Monoclinic Sr4PbTe4Se from first principles

Sr4PbTe4Se was modelled from Sr4PbS5 (I4/m) by replacing S by Se, then replacing 80% of the Se by Te in an ordered pattern.

r2SCAN: meta-GGA DFT (our DFT code), gave the structure
HSE06: hybrid DFT (VASP), at the r2SCAN geometry
PBEsol: plane-wave DFT (our DFT code), relaxed for itself

Computing times, on virtual CPUs of a shared AMD EPYC server
Method | k-points | One run
r2SCAN (our DFT code) | 5×5×5 | 3 min on 1 CPU
PBEsol (our DFT code) | 5×5×5 | 1.9 min on 1 CPU
HSE06 (VASP) | 3×3×3 | not given
One run is the wall time to compute the 10-atom cell from scratch, at fixed geometry with those k-points, plus any analysis of its bands, orbitals and charges, which differs between methods.

Spin-orbit coupling is left out of the properties listed below, though the crystal holds Pb and Te.

data_Sr4PbTe4Se
_symmetry_space_group_name_H-M 'Cm'
_symmetry_Int_Tables_number 8
_cell_length_a 14.755
_cell_length_b 6.594
_cell_length_c 10.426
_cell_angle_alpha 90
_cell_angle_beta 134.96
_cell_angle_gamma 90
loop_
_atom_site_label
_atom_site_fract_x
_atom_site_fract_y
_atom_site_fract_z
Te1 0.5007 0 0.9969
Te2 0.1017 0 0.8042
Te3 0.9008 0 0.2018
Te4 0.2943 0 0.3931
Se1 0.6993 0 0.5994
Sr1 0.2007 0 0.6009
Sr2 0.7958 0 0.4085
Sr3 0.6049 0 0.7937
Sr4 0.4098 0 0.2122
Pb1 0.9918 0 0.9894

Property | r2SCAN | HSE06 | PBEsol
Band gap (eV) | 2.18 | 2.38 | 1.88
Formation energy (eV/atom) | −1.780 | n/a | −1.512
Volume per atom (Å³) | 35.89 | n/a | 34.38
Mean static permittivity | n/a | n/a | 21.9

In r2SCAN the gap is nearly direct; the valence edge is mainly Te p; the conduction edge is mainly Pb p.

At 0 K, r2SCAN finds a vibration that is very soft or unstable, though PBEsol finds no imaginary vibration at the zone centre. Its r2SCAN energy of mixing from Sr4PbSe5 and Sr4PbTe5 in the I4/m structure is +13 meV/atom.